Relaxed structures: CaSi2

In CaSi2, every Si atom was replaced by Ga or Ge. Each began in the structure of CaSi2, and the atoms and the lattice relaxed within its symmetry.

CaSi2 (R-3m), relaxed in AM05 (VASP):
{"group": "R-3m", "cell": {"a": 3.811, "c": 15.68}, "sites": [["Ca", "3a", 0, 0, 0], ["Si", "6c", 0, 0, 0.1975]]}

CaSi2 (R-3m), relaxed in rev-vdW-DF2 (CP2K):
{"group": "R-3m", "cell": {"a": 3.829, "c": 15.73}, "sites": [["Ca", "3a", 0, 0, 0], ["Si", "6c", 0, 0, 0.1979]]}

CaGa2 (R-3m), unstable to distortion according to a learned potential, relaxed in AM05 (VASP):
{"group": "R-3m", "cell": {"a": 3.723, "c": 17.839}, "sites": [["Ca", "3a", 0, 0, 0], ["Ga", "6c", 0, 0, 0.2093]]}

CaGa2 (R-3m), unstable to distortion according to a learned potential, relaxed in rev-vdW-DF2 (CP2K):
{"group": "R-3m", "cell": {"a": 3.776, "c": 17.891}, "sites": [["Ca", "3a", 0, 0, 0], ["Ga", "6c", 0, 0, 0.2101]]}

CaGe2 (R-3m), relaxed in AM05 (VASP):
{"group": "R-3m", "cell": {"a": 3.965, "c": 15.631}, "sites": [["Ca", "3a", 0, 0, 0], ["Ge", "6c", 0, 0, 0.2023]]}

CaGe2 (R-3m), relaxed in rev-vdW-DF2 (CP2K):
{"group": "R-3m", "cell": {"a": 4.019, "c": 15.698}, "sites": [["Ca", "3a", 0, 0, 0], ["Ge", "6c", 0, 0, 0.2033]]}

CaGe2 (R-3m), held on the lattice of CaSi2, relaxed in PBEsol (our DFT code):
{"group": "R-3m", "cell": {"a": 3.81, "c": 15.666}, "sites": [["Ca", "3a", 0, 0, 0], ["Ge", "6c", 0, 0, 0.2026]]}

CaGe2 (R-3m), held on the lattice of CaSi2, relaxed in AM05 (VASP):
{"group": "R-3m", "cell": {"a": 3.811, "c": 15.68}, "sites": [["Ca", "3a", 0, 0, 0], ["Ge", "6c", 0, 0, 0.2028]]}

CaGe2 (R-3m), held on the lattice of CaSi2, relaxed in rev-vdW-DF2 (CP2K):
{"group": "R-3m", "cell": {"a": 3.829, "c": 15.73}, "sites": [["Ca", "3a", 0, 0, 0], ["Ge", "6c", 0, 0, 0.2037]]}
